Crystal record: LuEuGa2 (Pbcm)

The starting structure is that of LuAl (Pbcm), with the Lu on one of its sites replaced by Eu, and Al replaced by Ga.

Method
VASP relaxed the atoms and the lattice in PBE+U, with PBE PAW potentials (Ga_d, Eu, Lu_3), a 520 eV cutoff, Gaussian smearing of 0.1 eV, U = 6 eV on Eu f and 5×2×5 k-points along the computed cell's own vectors. The spins are collinear and spin–orbit coupling is left out, so no moment has an orbital part. An atom's moment is the part within a sphere round it, so the atoms' moments needn't add up to the cell's. In a test, a search of spin orders like the one below ended with antiparallel spins for three in four known antiferromagnets, and with parallel ones for seven in eight ferromagnets.

Computing times, on virtual CPUs of a shared Intel Xeon server
Method | k-points | Work | Runs | Total CPU time
PBE+U (VASP) | 5×2×5 | 1 cell of 16 atoms, relaxed | 4 | 15 h
A total includes any relaxation, mostly from another method's geometry, and further runs for band edges, spin states, other properties or references, whose cells and meshes can differ.

The PBE+U formation energy is against the pure elements, each relaxed by the same method, and has no fitted corrections. In a test on known compounds, such values lay typically 0.05 eV per atom from measured enthalpies, and over 0.18 in one case of ten. It doesn't show whether the crystal is stable against other compounds.

Structure
The crystal is orthorhombic, Pbcm (No. 57), with a = 5.825 Å, b = 11.618 Å, c = 5.647 Å. These and the sites are of the conventional cell, and the computed one has 16 atoms.

Element | Site | Position | Spin moment in PBE+U (μB)
Ga | 4c | 0.0706, 3/4, 0 | 0.00
Ga | 4d | 0.6445, 0.3953, 1/4 | −0.02
Eu | 4d | 0.1602, 0.4847, 1/4 | 6.75
Lu | 4d | 0.3944, 0.1729, 1/4 | 0.01

Results
Net spin moment of the 16-atom cell: PBE+U gives 28.68 μB
Formation energy: PBE+U gives −0.431 eV/atom
Volume: PBE+U gives 23.89 Å³ per atom

In PBE+U the state given has parallel spins, and no gap or one of under 0.1 eV. Its spins started with sizes of 7 μB on Eu. The crystal was first relaxed from a start with parallel spins, and two other patterns of signs were then tried at that geometry. The first state is the one given. The nearest other had antiparallel spins that cancel, and lay 2 meV per atom of Eu above it. So small a difference leaves the true order open. The relaxation kept the symmetry of the atoms and their starting spins. Any distortions of under 0.02 Å were then averaged out.